Relaxed structures: Ag4SnSb

In Ag4SnSb, a fraction x of the Ag atoms was replaced by Au. Every composition used one cell of 12 atoms with 8 of these sites, and the atoms and the lattice relaxed.

Ag4SnSb (P4mm), relaxed in r2SCAN:
{"group": "P4mm", "cell": {"a": 4.248, "c": 6.899}, "sites": [["Ag", "1a", 0, 0, 0.2906], ["Ag", "1b", 0.5, 0.5, 0.7124], ["Ag", "2c", 0, 0.5, 0.9992], ["Sb", "1b", 0.5, 0.5, 0.3029], ["Sn", "1a", 0, 0, 0.6967]]}

Ag4SnSb (P4mm), relaxed in HISS:
{"group": "P4mm", "cell": {"a": 4.252, "c": 6.92}, "sites": [["Ag", "1a", 0, 0, 0.2947], ["Ag", "1b", 0.5, 0.5, 0.7069], ["Ag", "2c", 0, 0.5, 0.0003], ["Sb", "1b", 0.5, 0.5, 0.2996], ["Sn", "1a", 0, 0, 0.6993]]}

Ag7AuSn2Sb2 (Fmm2), relaxed in PBEsol:
{"group": "Fmm2", "cell": {"a": 8.399, "b": 8.427, "c": 13.601}, "sites": [["Ag", "4a", 0, 0, 0.5004], ["Ag", "8b", 0.25, 0.25, 0.0003], ["Ag", "8c", 0, 0.2464, 0.3577], ["Ag", "8d", 0.2496, 0, 0.6442], ["Au", "4a", 0, 0, 0.9988], ["Sb", "8c", 0, 0.2498, 0.6529], ["Sn", "8d", 0.2474, 0, 0.8475]]}

Ag2Au2SnSb (P4mm), relaxed in r2SCAN:
{"group": "P4mm", "cell": {"a": 4.174, "c": 7.064}, "sites": [["Ag", "2c", 0, 0.5, 0.0016], ["Au", "1a", 0, 0, 0.2879], ["Au", "1b", 0.5, 0.5, 0.7078], ["Sb", "1a", 0, 0, 0.6816], ["Sn", "1b", 0.5, 0.5, 0.3184]]}

Ag2Au2SnSb (P4mm), relaxed in PBEsol:
{"group": "P4mm", "cell": {"a": 4.137, "c": 6.982}, "sites": [["Ag", "2c", 0, 0.5, 0.0011], ["Au", "1a", 0, 0, 0.2855], ["Au", "1b", 0.5, 0.5, 0.7111], ["Sb", "1a", 0, 0, 0.681], ["Sn", "1b", 0.5, 0.5, 0.3191]]}

Ag2Au2SnSb (P4mm), relaxed in HSE06:
{"group": "P4mm", "cell": {"a": 4.185, "c": 7.049}, "sites": [["Ag", "2c", 0, 0.5, 0.001], ["Au", "1a", 0, 0, 0.2901], ["Au", "1b", 0.5, 0.5, 0.7065], ["Sb", "1a", 0, 0, 0.6829], ["Sn", "1b", 0.5, 0.5, 0.3175]]}

Ag2Au2SnSb (P4mm), relaxed in HISS:
{"group": "P4mm", "cell": {"a": 4.178, "c": 7.029}, "sites": [["Ag", "2c", 0, 0.5, 0.999], ["Au", "1a", 0, 0, 0.2951], ["Au", "1b", 0.5, 0.5, 0.708], ["Sb", "1b", 0.5, 0.5, 0.3162], ["Sn", "1a", 0, 0, 0.6838]]}

AgAu3SnSb (Pmm2), relaxed in r2SCAN:
{"group": "Pmm2", "cell": {"a": 4.176, "b": 4.235, "c": 6.993}, "sites": [["Ag", "1a", 0, 0, 0.0007], ["Au", "1b", 0, 0.5, 0.2922], ["Au", "1c", 0.5, 0, 0.7117], ["Au", "1d", 0.5, 0.5, 0.9943], ["Sb", "1c", 0.5, 0, 0.3168], ["Sn", "1b", 0, 0.5, 0.6853]]}

AgAu3SnSb (Pmm2), relaxed in PBEsol:
{"group": "Pmm2", "cell": {"a": 4.136, "b": 4.185, "c": 6.947}, "sites": [["Ag", "1a", 0, 0, 0.0007], ["Au", "1b", 0, 0.5, 0.2886], ["Au", "1c", 0.5, 0, 0.7148], ["Au", "1d", 0.5, 0.5, 0.9961], ["Sb", "1c", 0.5, 0, 0.3183], ["Sn", "1b", 0, 0.5, 0.6826]]}

Au4SnSb (P4mm), relaxed in r2SCAN:
{"group": "P4mm", "cell": {"a": 4.306, "c": 6.743}, "sites": [["Au", "1a", 0, 0, 0.2928], ["Au", "1b", 0.5, 0.5, 0.7117], ["Au", "2c", 0, 0.5, 0.9976], ["Sb", "1b", 0.5, 0.5, 0.3065], ["Sn", "1a", 0, 0, 0.6949]]}

Au4SnSb (P4mm), relaxed in HISS:
{"group": "P4mm", "cell": {"a": 4.301, "c": 6.694}, "sites": [["Au", "1a", 0, 0, 0.2903], ["Au", "1b", 0.5, 0.5, 0.7057], ["Au", "2c", 0, 0.5, 0.0011], ["Sb", "1a", 0, 0, 0.6973], ["Sn", "1b", 0.5, 0.5, 0.3034]]}
